Relaxed structures: NbSn2S6

In NbSn2S6, every S atom was replaced by Se or Te. Each began in the structure of NbSn2S6, and the atoms and the lattice relaxed within its symmetry.

NbSn2Se6 (C2/m), relaxed in rev-vdW-DF2 (VASP):
{"group": "C2/m", "cell": {"a": 13.727, "b": 3.721, "c": 9.086, "beta": 101.61}, "sites": [["Nb", "2a", 0, 0, 0], ["Se", "4i", 0.0351, 0.5, 0.8126], ["Se", "4i", 0.1325, 0, 0.5393], ["Se", "4i", 0.1884, 0, 0.121], ["Sn", "4i", 0.1653, 0.5, 0.3374]]}

NbSn2Te6 (C2/m), relaxed in r2SCAN+D3(BJ) (VASP):
{"group": "C2/m", "cell": {"a": 14.572, "b": 3.918, "c": 9.928, "beta": 101.54}, "sites": [["Nb", "2a", 0, 0, 0], ["Sn", "4i", 0.167, 0.5, 0.3406], ["Te", "4i", 0.0361, 0.5, 0.8136], ["Te", "4i", 0.1301, 0, 0.5403], ["Te", "4i", 0.1897, 0, 0.1207]]}

NbSn2Te6 (C2/m), relaxed in rev-vdW-DF2 (VASP):
{"group": "C2/m", "cell": {"a": 13.995, "b": 3.922, "c": 10.033, "beta": 98.42}, "sites": [["Nb", "2a", 0, 0, 0], ["Sn", "4i", 0.1655, 0.5, 0.3409], ["Te", "4i", 0.0417, 0.5, 0.8152], ["Te", "4i", 0.1223, 0, 0.5476], ["Te", "4i", 0.1934, 0, 0.1106]]}

NbSn2Se6 (C2/m), held on the lattice of NbSn2S6, relaxed in r2SCAN+D3(BJ) (VASP):
{"group": "C2/m", "cell": {"a": 13.264, "b": 3.552, "c": 8.707, "beta": 103.27}, "sites": [["Nb", "2a", 0, 0, 0], ["Se", "4i", 0.0369, 0.5, 0.8047], ["Se", "4i", 0.1297, 0, 0.5402], ["Se", "4i", 0.1953, 0, 0.1218], ["Sn", "4i", 0.166, 0.5, 0.3362]]}

NbSn2Se6 (C2/m), held on the lattice of NbSn2S6, relaxed in rev-vdW-DF2 (VASP):
{"group": "C2/m", "cell": {"a": 13.156, "b": 3.566, "c": 8.691, "beta": 102.06}, "sites": [["Nb", "2a", 0, 0, 0], ["Se", "4i", 0.0396, 0.5, 0.8045], ["Se", "4i", 0.1266, 0, 0.5442], ["Se", "4i", 0.1965, 0, 0.1157], ["Sn", "4i", 0.166, 0.5, 0.3366]]}
